Relaxed structures from a DFT study of interstitial C in CaF2 (Fm-3m)

They can include metastable forms and reference structures, such as a clean host or a free molecule. Learned potentials proposed many of the starting structures, and made any amorphous part.

A periodic cell (CCa20F40, charge +4), relaxed in DD-RSH-CAM:
61
Lattice="-2.7192 5.4383 8.1575 8.1575 5.4383 2.7192 -8.1575 5.4383 -2.7192" pbc="T T T"
F -6.823 6.569 -1.356
F -4.098 6.705 -1.282
Ca -5.446 5.276 -0.075
Ca -2.719 2.603 -0.004
Ca -2.716 8.055 0.002
Ca 0.008 5.281 0.069
F 1.318 9.329 0.948
F -4.088 3.979 1.257
F -4.062 6.631 1.312
F 1.388 6.569 1.35
F -1.337 6.703 1.282
F 4.131 6.644 1.423
F -6.855 7.026 1.402
F -4.273 9.364 1.394
F -1.452 9.436 1.373
F -1.332 3.938 1.538
F 1.406 3.89 1.771
Ca 0.034 8.096 2.4
Ca -0.062 2.372 2.547
Ca -2.676 5.432 2.608
Ca 2.827 5.426 2.743
Ca 8.054 5.423 2.691
Ca -5.264 7.819 2.701
Ca -2.777 10.675 2.754
F -7.457 8.995 3.434
F 1.011 9.697 3.828
F -4.031 6.574 4.044
F 6.747 6.643 4.012
F -1.298 6.78 3.992
F 1.567 7.209 3.951
F -1.451 12.148 4.011
F 4.183 6.641 4.121
F -4.455 9.338 4.139
F -4.121 12.012 4.108
F -1.516 9.363 4.389
F -0.776 3.671 4.626
F 0.777 5.079 4.723
C -0.014 4.37 5.424
Ca 0.004 7.841 5.438
Ca -3.071 8.052 5.432
Ca 3.069 8.052 5.438
Ca 0.002 11.021 5.436
Ca -5.479 10.869 5.547
Ca -2.891 13.259 5.453
F -0.762 5.057 6.193
F 1.517 9.363 6.485
F -6.824 9.378 6.608
F 4.446 9.338 6.734
F -1.302 12.465 6.749
F -4.178 6.64 6.754
F -4.095 12.072 6.841
F 1.306 6.787 6.889
F -1.563 7.209 6.918
F -4.066 9.419 6.896
F 1.456 12.139 6.866
F -1.01 9.699 7.048
Ca 2.782 10.678 8.117
Ca 0.066 13.25 8.324
Ca -0.03 8.097 8.47
F 1.457 9.435 9.502
F 4.277 9.364 9.478

A periodic cell (CCa20F40, charge +3, net moment 1 μB), relaxed in DD-RSH-CAM:
61
Lattice="-2.7192 5.4383 8.1575 8.1575 5.4383 2.7192 -8.1575 5.4383 -2.7192" pbc="T T T"
F -6.834 6.649 -1.277
F -4.084 6.746 -1.303
Ca -2.702 2.659 -0.01
Ca -5.413 5.331 -0.043
Ca -0.028 5.36 -0.004
Ca -2.69 8.068 -0.008
F 1.329 9.372 1.05
F -4.045 3.988 1.275
F -1.307 3.983 1.288
F -4.01 6.621 1.343
F 1.377 6.621 1.324
F -1.331 6.736 1.293
F 4.12 6.683 1.421
F -6.841 7.029 1.446
F -4.28 9.37 1.378
F -1.449 9.465 1.375
F 1.409 3.939 1.738
Ca 0.003 8.126 2.464
Ca -0.153 2.522 2.663
Ca -2.591 5.316 2.728
Ca 2.802 5.439 2.739
Ca -5.211 7.81 2.721
Ca -2.784 10.729 2.732
Ca 8.075 5.48 2.756
C -7.953 9.54 2.905
F -7.019 9.263 3.796
F -1.5 3.746 3.941
F 1.508 7.042 3.943
F -1.334 6.776 3.984
F 1.27 9.589 3.974
F -1.413 11.979 4.048
F -3.996 6.636 4.111
F 4.147 6.682 4.096
F 6.735 6.699 4.059
F -4.274 9.388 4.09
F -4.102 12.118 4.051
F -1.319 9.255 4.288
F 0.723 4.775 4.676
Ca -2.792 13.429 5.323
Ca 2.962 8.116 5.377
Ca 0.005 10.929 5.447
Ca -0.001 7.605 5.453
Ca -2.971 8.12 5.472
Ca -5.423 10.917 5.506
F -0.77 4.68 6.212
F 1.255 9.201 6.612
F -6.814 9.426 6.626
F -1.27 12.49 6.735
F -4.15 6.722 6.793
F 4.041 9.426 6.785
F -4.112 9.489 6.793
F -4.057 12.176 6.778
F 1.325 6.627 6.854
F -1.514 7.031 6.936
F -1.267 9.592 6.933
F 1.452 12.103 6.865
Ca 2.794 10.727 8.178
Ca 0.063 13.299 8.327
Ca -0.054 8.141 8.46
F 4.318 9.443 9.509
F 1.452 9.46 9.519

A periodic cell (CCa20F40, charge +2), relaxed in DD-RSH-CAM:
61
Lattice="-2.7192 5.4383 8.1575 8.1575 5.4383 2.7192 -8.1575 5.4383 -2.7192" pbc="T T T"
F -7.042 6.697 -1.383
Ca -2.543 2.689 0.039
Ca -5.355 5.32 0.055
Ca -2.787 8.082 0.076
Ca -0.255 10.593 0.066
C 0.647 2.242 0.44
F 1.387 3.304 0.955
F -3.956 4.052 1.35
F -6.837 6.778 1.265
F 4.069 4.203 1.366
F 1.416 6.56 1.359
F -4.1 6.732 1.367
F -1.343 6.772 1.435
F -1.452 9.367 1.434
F 1.316 9.446 1.375
F -4.118 9.495 1.387
F -1.236 4.108 1.459
Ca -5.455 8.121 2.675
Ca -2.688 5.438 2.77
Ca 2.862 5.537 2.788
Ca 0.013 8.104 2.792
Ca -2.784 10.816 2.804
Ca -0.252 2.647 2.919
F 1.33 4.055 3.846
F -4.038 6.858 4.043
F -6.805 9.488 4.003
F 1.426 6.782 4.064
F 4.141 6.803 4.101
F -4.124 9.504 4.104
F -1.35 9.498 4.095
F 1.409 9.485 4.061
F -9.562 9.756 4.108
F -4.139 12.239 4.119
F -1.381 4.055 4.17
F 6.697 6.62 4.226
F -1.454 12.194 4.202
F -1.317 6.791 4.325
Ca 0.113 5.334 5.34
Ca -2.751 8.244 5.401
Ca 2.847 8.167 5.364
Ca -5.462 10.828 5.434
Ca 0.026 10.908 5.409
Ca -2.795 13.6 5.482
F 1.351 6.778 6.698
F 1.593 9.657 6.657
F -3.922 6.703 6.762
F -6.783 9.532 6.788
F -4.038 9.514 6.803
F 4.139 9.541 6.817
F -1.218 9.632 6.796
F -4.172 12.205 6.834
F -6.898 12.274 6.761
F 1.349 12.262 6.777
F -1.411 12.374 6.852
F -1.345 7.26 7.493
Ca 0.6 8.348 7.978
Ca -2.767 10.952 8.096
Ca 2.81 11 8.121
Ca 0.026 13.601 8.168
F 3.952 9.418 9.534
F 1.473 12.308 9.532

A periodic cell (CCa20F40, charge +1, net moment 1 μB), relaxed in DD-RSH-CAM:
61
Lattice="-2.7192 5.4383 8.1575 8.1575 5.4383 2.7192 -8.1575 5.4383 -2.7192" pbc="T T T"
F -6.842 6.827 -1.633
F -4.062 4.074 -1.327
F -4.168 6.834 -1.333
Ca -2.623 2.662 0.013
Ca 0.049 5.375 0.031
Ca -0.247 10.58 0.033
Ca -5.354 5.322 0.075
Ca -2.748 8.055 0.057
F -6.788 6.778 1.181
F -4.021 4.03 1.385
F -1.336 4.043 1.402
F 4.195 4.17 1.404
F -4.078 6.73 1.39
F 1.382 6.823 1.389
F -1.437 9.361 1.417
F -4.097 9.485 1.375
F 1.316 9.565 1.4
F 1.49 4.121 1.457
F -1.33 6.721 1.454
Ca -5.435 8.15 2.701
Ca -0.058 2.774 2.783
Ca -2.697 5.414 2.77
Ca 2.774 5.475 2.755
Ca 0.009 8.107 2.789
Ca -2.757 10.849 2.762
F -1.337 4.083 4.123
F 1.351 4.052 4.12
F -4.05 6.835 4.054
F 1.392 6.764 4.115
F 4.115 6.788 4.098
F -6.804 9.531 4.111
F -4.118 9.525 4.094
F -1.37 9.522 4.069
F 1.39 9.481 4.099
F -9.555 9.572 4.107
F -4.111 12.219 4.12
F -1.368 12.257 4.112
F 6.786 6.645 4.171
F -1.335 6.798 4.285
Ca 0.075 5.375 5.44
Ca 2.77 8.144 5.445
Ca -2.771 8.238 5.397
Ca 0.022 10.913 5.383
Ca -5.464 10.873 5.477
Ca -2.731 13.55 5.464
F -4.061 6.674 6.738
F -1.225 9.564 6.728
F 1.36 12.268 6.734
F 1.301 6.857 6.822
F -4.064 9.49 6.796
F 4.127 9.512 6.819
F 1.477 9.606 6.756
F -1.357 12.252 6.829
F -4.103 12.156 6.862
F -1.399 6.834 7.099
Ca 2.766 10.925 8.112
C -2.047 7.503 8.176
Ca 0.273 8.43 8.167
Ca 0.006 13.598 8.176
F 4.026 9.366 9.511
F 1.393 12.268 9.499

A periodic cell (CCa20F40, net moment 2 μB), relaxed in DD-RSH-CAM:
61
Lattice="-2.7192 5.4383 8.1575 8.1575 5.4383 2.7192 -8.1575 5.4383 -2.7192" pbc="T T T"
Ca -8.146 5.447 -2.697
F -4.093 4.122 -1.357
F -6.802 6.835 -1.337
F -4.084 6.83 -1.335
Ca -2.731 2.792 -0.007
Ca -5.454 5.45 0.003
Ca -0.033 5.487 0.03
Ca -2.755 8.216 0.041
F -4.146 9.639 1.227
F -6.869 6.784 1.338
F -4.072 4.134 1.372
F -1.378 4.147 1.387
F 1.341 4.129 1.382
F -4.15 6.829 1.361
F 4.07 6.843 1.356
F -1.4 6.866 1.409
F 1.323 6.853 1.368
F 1.346 9.543 1.378
F -1.355 9.604 1.378
Ca -5.591 8.08 2.642
Ca -2.645 11.057 2.631
Ca -0.024 2.782 2.711
Ca 2.691 5.504 2.702
Ca -2.758 5.482 2.763
Ca -0.022 8.206 2.77
F -3.207 8.654 3.198
C -3.985 9.435 3.994
F -1.383 4.123 4.097
F 1.316 4.081 4.082
F 1.356 6.811 4.099
F 4.093 6.89 4.069
F 6.823 6.893 4.052
F -9.541 9.524 4.095
F -6.844 9.529 4.086
F 1.405 9.53 4.09
F -4.084 12.275 4.087
F -1.375 12.309 4.069
F -4.159 6.675 4.153
F -1.351 6.814 4.154
F -1.23 9.591 4.167
Ca 0.007 5.44 5.462
Ca 2.715 8.191 5.457
Ca -5.468 10.936 5.476
Ca -0.013 10.893 5.478
Ca -2.745 13.624 5.454
Ca -2.627 8.084 5.597
F -4.063 6.815 6.846
F 1.361 6.821 6.824
F 1.342 9.537 6.806
F 4.063 9.495 6.818
F -4.082 9.554 6.849
F -1.395 12.247 6.809
F -4.113 12.274 6.831
F 1.305 12.257 6.8
F -1.319 6.777 6.867
F -1.367 9.513 6.871
Ca 0.011 8.185 8.201
Ca 2.694 10.868 8.188
Ca -0.023 13.626 8.167
F 1.336 9.543 9.497
F 4.061 9.542 9.554

A periodic cell (CCa20F40, charge -1, net moment 1 μB), relaxed in DD-RSH-CAM:
61
Lattice="-2.7192 5.4383 8.1575 8.1575 5.4383 2.7192 -8.1575 5.4383 -2.7192" pbc="T T T"
F -4.08 4.038 -1.359
C -6.791 6.803 -1.339
F -5.906 7.689 -0.486
Ca 0.011 0.012 0.005
Ca -2.748 2.694 -0.012
Ca -5.442 5.387 0.038
Ca -2.748 8.133 -0.039
F 1.281 4.242 1.287
F -1.38 6.787 1.305
F 1.341 6.818 1.338
F 1.354 9.422 1.339
F -4.105 9.486 1.333
F -1.389 9.501 1.336
F -4.093 4.032 1.372
F -1.411 4.074 1.351
F -4.066 6.752 1.377
F 4.061 6.775 1.387
F -6.843 6.743 1.6
Ca -2.73 5.424 2.699
Ca 2.669 5.393 2.683
Ca -5.467 8.129 2.698
Ca -0.014 8.15 2.675
Ca -2.744 10.861 2.684
Ca -0.057 2.703 2.772
F -1.382 6.792 3.978
F 1.318 6.778 4.047
F -4.087 9.492 4.044
F -1.379 9.508 4.048
F -1.409 4.085 4.092
F 1.312 4.085 4.099
F -4.089 6.776 4.066
F 3.997 6.76 4.072
F 6.631 6.796 4.053
F -9.519 9.498 4.066
F -6.804 9.505 4.07
F 1.342 9.466 4.069
F -4.097 12.219 4.055
F -1.415 12.223 4.084
Ca -0.021 5.435 5.417
Ca -2.73 8.141 5.399
Ca 2.698 8.124 5.415
Ca -5.431 10.844 5.406
Ca -0.027 10.849 5.446
Ca -2.731 13.589 5.44
F -1.388 6.785 6.593
F 1.36 6.782 6.745
F -1.375 9.503 6.749
F -6.585 12.17 6.735
F -4.096 6.797 6.777
F -4.091 9.501 6.77
F 1.379 9.524 6.752
F 4.064 9.496 6.789
F -4.009 12.229 6.759
F -1.344 12.227 6.783
F 1.362 12.231 6.894
Ca 0.033 8.158 8.107
Ca -2.739 10.878 8.128
Ca 2.717 10.874 8.157
Ca -0.01 13.584 8.163
F 1.383 9.533 9.472
F 4.076 9.508 9.5

A periodic cell (CCa20F40, charge -2, net moment 2 μB), relaxed in DD-RSH-CAM:
61
Lattice="-2.7192 5.4383 8.1575 8.1575 5.4383 2.7192 -8.1575 5.4383 -2.7192" pbc="T T T"
C -6.901 6.638 -1.465
Ca -2.788 2.699 -0.013
Ca -5.452 5.567 -0.009
Ca -2.891 8.161 0.003
F -5.363 8.187 0.076
F -1.394 4.061 1.339
F 1.274 4.148 1.277
F 1.353 6.721 1.347
F -1.363 6.782 1.276
F 1.324 9.321 1.305
F -1.399 9.472 1.325
F -4.104 4.043 1.353
F 4.049 6.798 1.365
F -3.979 6.689 1.453
F -3.993 9.627 1.461
F -6.859 6.739 1.57
Ca -5.438 8.162 2.554
Ca 0.093 2.677 2.738
Ca 2.687 5.272 2.699
Ca -2.698 5.378 2.7
Ca -0.007 8.132 2.658
Ca -2.701 10.906 2.715
F -1.393 6.784 3.953
F 6.547 6.795 4.031
F -9.545 9.462 4.037
F 1.334 9.498 4.046
F -4.099 12.23 4.039
F -1.409 4.06 4.083
F -4.094 6.791 4.057
F 1.284 6.8 4.061
F 3.937 6.791 4.053
F -6.804 9.491 4.069
F -4.09 9.506 4.07
F -1.38 9.5 4.058
F -1.386 12.222 4.092
F 1.25 4.165 4.16
Ca -0.052 5.448 5.444
Ca -2.751 8.137 5.394
Ca 2.667 8.14 5.383
Ca -5.447 10.835 5.395
Ca -0.021 10.828 5.449
Ca -2.739 13.565 5.422
F -1.452 6.769 6.548
F 1.359 9.505 6.742
F -6.585 12.187 6.727
F -4.006 12.176 6.726
F -4.137 6.768 6.752
F 1.341 6.784 6.762
F -6.814 9.51 6.785
F -4.11 9.476 6.769
F -1.385 9.49 6.758
F 4.061 9.497 6.767
F -1.349 12.205 6.786
F 1.353 12.223 6.852
Ca -2.747 10.855 8.127
Ca 2.712 10.89 8.102
Ca -2.798 16.228 8.094
Ca -0.008 13.571 8.161
Ca 0.02 8.12 8.251
F 1.428 9.615 9.407
F 4.037 9.446 9.459

A periodic cell (CCa20F40, charge -3, net moment 1 μB), relaxed in DD-RSH-CAM:
61
Lattice="-2.7192 5.4383 8.1575 8.1575 5.4383 2.7192 -8.1575 5.4383 -2.7192" pbc="T T T"
C -6.923 6.661 -1.491
Ca -5.522 5.554 -0.084
Ca -2.78 2.707 -0.012
Ca -2.892 8.181 0.006
Ca -0.006 10.859 0.001
F -5.336 8.227 0.096
F -1.364 6.792 1.25
F -1.399 4.09 1.318
F 1.301 4.23 1.3
F 1.354 6.718 1.349
F 1.343 9.228 1.318
F -1.404 9.479 1.343
F -4.099 4.016 1.369
F 4.053 6.798 1.371
F -3.975 6.695 1.452
F -3.982 9.639 1.489
F -6.847 6.737 1.587
Ca -5.436 8.155 2.534
Ca 0.116 2.626 2.62
Ca 2.694 5.277 2.711
Ca -2.708 5.368 2.69
Ca -0.021 8.13 2.655
Ca -2.687 10.903 2.75
F -1.411 6.783 3.911
F -9.52 9.449 4.032
F -4.099 12.235 4.04
F -1.419 4.069 4.078
F -4.096 6.79 4.056
F 1.261 6.792 4.061
F 3.894 6.785 4.052
F 6.464 6.822 4.085
F -6.783 9.474 4.058
F -4.09 9.506 4.079
F -1.39 9.487 4.073
F 1.317 9.474 4.061
F -1.388 12.214 4.127
F 1.256 4.158 4.156
Ca -0.046 5.425 5.439
Ca -2.761 8.134 5.411
Ca 2.653 8.14 5.394
Ca -5.459 10.844 5.393
Ca -0.015 10.824 5.445
Ca -2.725 13.58 5.426
F -1.427 6.766 6.47
F -1.398 9.506 6.75
F 1.361 9.512 6.745
F -6.551 12.202 6.739
F -3.981 12.172 6.706
F -4.149 6.78 6.751
F 1.354 6.767 6.75
F -6.795 9.498 6.773
F -4.116 9.488 6.76
F 4.057 9.495 6.774
F -1.332 12.206 6.796
F 1.361 12.213 6.864
Ca -2.743 10.854 8.121
Ca 2.724 10.877 8.112
Ca 0.004 13.568 8.155
Ca -0.082 8.071 8.285
F 1.437 9.627 9.421
F 4.052 9.45 9.469

A periodic cell (CCa20F40, charge -4), relaxed in DD-RSH-CAM:
61
Lattice="-2.7192 5.4383 8.1575 8.1575 5.4383 2.7192 -8.1575 5.4383 -2.7192" pbc="T T T"
Ca -5.648 5.636 -0.311
Ca -2.794 2.771 0.07
Ca -2.927 8.277 0.115
F -5.239 8.27 0.163
C 1.199 1.311 0.902
F -1.23 7.024 1.006
F -1.407 4.321 1.289
F 1.359 4.304 1.32
F 1.379 9.248 1.314
F -4.118 4.106 1.42
F 1.369 6.755 1.438
F -1.444 9.633 1.36
F -6.838 6.713 1.478
F -3.834 6.835 1.6
F -4.029 9.761 1.588
Ca 0.178 2.621 2.462
Ca -5.443 8.152 2.543
Ca -0.01 8.16 2.628
Ca -2.732 5.36 2.792
Ca 2.664 5.36 2.771
Ca -2.651 10.904 2.857
F -1.362 6.829 3.758
F 3.818 6.894 3.938
F -4.155 12.246 3.935
F -1.379 3.995 4.029
F -9.431 9.186 4.008
F -4.127 6.814 4.147
F 1.216 6.795 4.123
F -1.367 9.44 4.087
F -6.747 9.486 4.063
F 1.302 9.469 4.052
F 1.254 4.163 4.179
F -4.043 9.486 4.163
F -1.398 12.088 4.321
F 6.246 7.267 4.583
Ca 2.642 8.16 5.371
Ca -5.437 10.842 5.389
Ca -2.716 13.557 5.359
Ca -0.089 5.37 5.48
Ca -2.767 8.032 5.541
Ca 0.036 10.797 5.462
F -2.207 5.908 5.849
F -3.777 11.946 6.462
F 1.302 6.802 6.738
F -1.307 9.382 6.709
F -4.112 9.389 6.796
F -6.784 9.549 6.775
F 1.429 9.548 6.785
F 4.059 9.493 6.799
F 1.433 12.23 6.798
F -6.425 12.268 6.768
F -1.176 12.047 6.941
F -4.334 6.697 6.978
Ca -2.698 16.096 7.98
Ca -2.7 10.851 8.097
Ca 2.755 10.9 8.161
Ca 0.048 13.533 8.176
Ca 0.039 8.197 8.403
F 3.993 9.248 9.448
F 1.47 9.742 9.526
F 1.308 12.285 9.491

A periodic cell (CCa20F40, charge -4), relaxed in HSE06:
61
Lattice="-2.7192 5.4383 8.1575 8.1575 5.4383 2.7192 -8.1575 5.4383 -2.7192" pbc="T T T"
Ca -5.632 5.671 -0.313
Ca -2.8 2.77 0.068
F -5.263 8.246 0.142
Ca -2.921 8.272 0.11
C 1.224 1.319 0.892
F -1.256 6.988 1.048
F -1.402 4.292 1.289
F 1.354 4.298 1.315
F 1.355 9.257 1.294
F -4.116 4.114 1.412
F 1.371 6.762 1.443
F -1.44 9.621 1.377
F -6.858 6.724 1.469
F -3.866 6.806 1.573
F -4.038 9.75 1.581
Ca 0.184 2.607 2.449
Ca -5.45 8.153 2.556
Ca -0.006 8.167 2.641
Ca -2.715 5.368 2.785
Ca 2.661 5.361 2.772
Ca -2.654 10.895 2.859
F -1.347 6.827 3.797
F 3.826 6.892 3.947
F -4.164 12.247 3.94
F -1.369 3.985 4.01
F -9.417 9.193 4.008
F 1.316 9.492 4.033
F -4.123 6.83 4.132
F 1.226 6.809 4.127
F -1.363 9.435 4.103
F -6.748 9.489 4.065
F 1.253 4.173 4.183
F -4.038 9.485 4.163
F -1.399 12.094 4.309
F 6.287 7.2 4.522
Ca 2.644 8.176 5.37
Ca -5.439 10.841 5.383
Ca -2.708 13.567 5.359
Ca -0.104 5.388 5.482
Ca 0.036 10.8 5.465
Ca -2.757 8.019 5.562
F -2.253 5.869 5.842
F -3.795 11.97 6.486
F 1.288 6.812 6.745
F -1.305 9.374 6.721
F -4.112 9.399 6.797
F 4.069 9.497 6.794
F -6.792 9.559 6.78
F 1.438 9.556 6.78
F 1.434 12.235 6.794
F -6.427 12.266 6.767
F -1.186 12.055 6.938
F -4.325 6.705 6.996
Ca -2.701 16.11 8.012
Ca -2.702 10.848 8.098
Ca 2.772 10.902 8.163
Ca 0.054 13.539 8.181
Ca 0.041 8.19 8.383
F 3.99 9.239 9.453
F 1.469 9.749 9.532
F 1.321 12.291 9.491

A periodic cell (CCa20F40, charge +1, net moment 1 μB), relaxed in HSE06:
61
Lattice="-2.7192 5.4383 8.1575 8.1575 5.4383 2.7192 -8.1575 5.4383 -2.7192" pbc="T T T"
F -4.111 4.144 -1.36
F -6.82 6.803 -1.313
F -4.102 6.841 -1.302
Ca -2.776 2.82 -0.026
Ca -5.488 5.46 0.027
Ca 0.042 10.827 0.041
Ca -2.732 8.212 0.084
F 1.319 4.092 1.329
F -1.424 4.153 1.337
F 1.343 6.793 1.32
F 4.059 4.088 1.398
F -4.167 4.152 1.388
F -6.844 6.797 1.379
F -4.114 6.834 1.385
F -1.365 6.823 1.376
F 1.382 9.483 1.389
F -1.303 9.631 1.38
F -4.169 9.66 1.353
Ca -2.75 11.169 2.482
Ca -0.029 2.766 2.71
Ca 2.673 5.465 2.679
Ca -5.501 8.104 2.665
Ca 0.038 8.079 2.672
Ca -2.75 5.491 2.771
C -2.74 8.803 3.383
F 4.016 6.945 4
F 6.809 6.937 4.021
F -4.118 12.193 4.039
F -1.386 12.187 4.043
F -1.388 4.067 4.081
F 1.332 4.062 4.068
F 1.368 6.793 4.075
F -9.458 9.484 4.08
F -6.626 9.534 4.089
F -3.835 9.505 4.053
F -1.628 9.5 4.056
F 1.164 9.517 4.099
F -4.177 6.766 4.199
F -1.293 6.758 4.204
Ca -2.739 13.599 5.439
Ca 0.05 5.398 5.46
Ca 2.654 8.212 5.45
Ca -0.008 10.934 5.505
Ca -5.504 10.987 5.515
Ca -2.729 7.892 5.706
F -4.105 9.487 6.714
F -1.384 9.461 6.746
F 1.34 6.831 6.824
F 1.318 9.548 6.828
F 4.049 9.497 6.819
F -4.109 12.244 6.817
F -1.395 12.223 6.791
F 1.319 12.256 6.793
F -4.129 6.712 6.908
F -1.313 6.711 6.912
Ca -2.755 10.878 8.136
Ca -0.003 8.172 8.209
Ca 2.684 10.836 8.207
Ca 0.015 13.604 8.156
F 1.345 12.269 9.498
F 4.095 9.488 9.551

A periodic cell (CCa20F40, charge +3, atomic moments summing to 0.7 μB), relaxed in r2SCAN:
61
Lattice="-2.7192 5.4383 8.1575 8.1575 5.4383 2.7192 -8.1575 5.4383 -2.7192" pbc="T T T"
F -4.182 4.041 -1.334
F -4.279 6.79 -1.322
Ca -2.662 2.716 0.034
Ca -0.288 10.631 0.032
Ca -5.43 5.341 0.066
Ca -2.88 8.11 0.266
F 2.002 3.477 0.722
F 1.148 1.523 1.128
F -6.905 6.747 1.216
F -1.112 4.041 1.343
F 1.311 6.621 1.331
F -3.969 4.07 1.38
F -4.191 6.725 1.437
F -1.448 6.766 1.446
F 4.104 6.896 1.367
F -1.509 9.434 1.433
F -4.207 9.526 1.435
F 1.238 9.561 1.372
F 4.206 4.225 1.481
Ca 2.788 5.505 2.726
Ca -5.571 8.123 2.656
Ca -2.769 5.451 2.81
Ca -0.05 8.116 2.763
Ca -2.825 10.88 2.791
Ca -0.25 2.641 2.895
F 1.283 4.055 3.817
F 1.364 6.779 4.01
F -6.922 9.429 3.999
F -1.399 9.515 4.035
F -1.449 4.081 4.105
F 6.773 6.715 4.133
F 4.109 6.798 4.078
F -4.122 6.882 4.057
F -4.192 9.531 4.054
F 1.334 9.488 4.059
F -9.609 9.787 4.067
F -1.508 12.207 4.172
F -4.223 12.348 4.182
F -1.393 6.797 4.292
Ca 2.723 8.162 5.234
Ca 0.072 5.385 5.33
Ca -2.807 8.293 5.353
Ca -5.582 10.643 5.409
Ca -0.073 10.836 5.462
Ca -2.727 13.656 5.465
F 1.445 6.683 6.671
F 1.379 9.575 6.748
F -1.63 9.718 6.691
F -3.872 6.795 6.814
F -4.216 9.512 6.787
F -4.392 12.289 6.768
F 1.249 12.254 6.766
F -1.496 12.394 6.834
F 3.933 9.521 6.878
F -0.844 7.379 7.281
Ca -2.908 11.02 8.037
Ca 2.698 11.141 8.136
Ca 2.179 8.159 8.172
Ca -0.103 13.604 8.179
C -1.41 7.945 8.33
F 3.917 9.4 9.482
